Computed properties of CaMgSe2 (R-3m)

The starting structure is a calculated one from the Alexandria database (agm003191776).

How was it computed?
VASP relaxed the cell in r2SCAN, with PBE PAW potentials (Mg, Ca_sv, Se), a 450 eV cutoff, Gaussian smearing of 0.02 eV. That geometry also served for the hybrid HSE06 (VASP).

Computing times, on virtual CPUs of a shared Intel Xeon server
Method | k-points | One run
r2SCAN (VASP) | 8×8×8 | not given
GLLB-SC (GPAW) | 8×8×8 | 3.5 min on 2 CPUs
PBE0 (VASP) | 4×4×4 | not given
HSE06 (VASP) | 4×4×4 | not given
One run is the wall time to compute the 4-atom cell from scratch, at fixed geometry with those k-points, plus any analysis of its bands, orbitals and charges, which differs between methods.

A mobility here is the drift mobility that phonons alone allow, with no impurities, defects or alloy disorder; a Hall mobility can be 0.6 to 2 times that. It is from the Boltzmann equation at the r2SCAN geometry, with bands fitted to a separate HSE06 run and spin–orbit coupling added. The phonons and couplings are PBEsol's, as the program for them takes no meta-GGA. The phonons are adjusted to match the speeds of sound and zone-centre vibrations of r2SCAN (VASP), and PBEsol's permittivity is lowered by a rule tuned to measured ones. In tests with r2SCAN the mobility was 0.7 to 1.2 times the highest measured one for the purest crystals (Si, Ge, GaAs and InP). Across 33 crystals this ratio was typically 1.3, as it was with PBEsol, and between 0.8 and 5 in four cases out of five. A change of under about 10% can be numerical.

What does the calculation predict?
Band gap (eV): r2SCAN gives 2.89, HSE06 gives 3.38
Formation energy (eV/atom): r2SCAN gives −1.868
Volume per atom (Å³): r2SCAN gives 23.21
Electron mobility at 300 K (mean over directions), in cm²/(V s): r2SCAN gives 67

In r2SCAN the gap is indirect; the valence edge is mainly Se p; the conduction edge is mainly Ca d. GLLB-SC in the program GPAW disagrees on the band gap, giving 4.47 eV.

What is known of its stability?
At 0 K, r2SCAN finds no imaginary vibration at the zone centre.

Where are the atoms?
The crystal is trigonal (R-3m). Its primitive cell in extended XYZ format, in Å:
4
Lattice="2.0167 3.493 0 -2.0167 3.493 0 0 -2.3287 6.5903" pbc="T T T"
Mg 0 2.329 3.295
Ca 0 0 0
Se 0 0 4.805
Se 0 4.657 1.785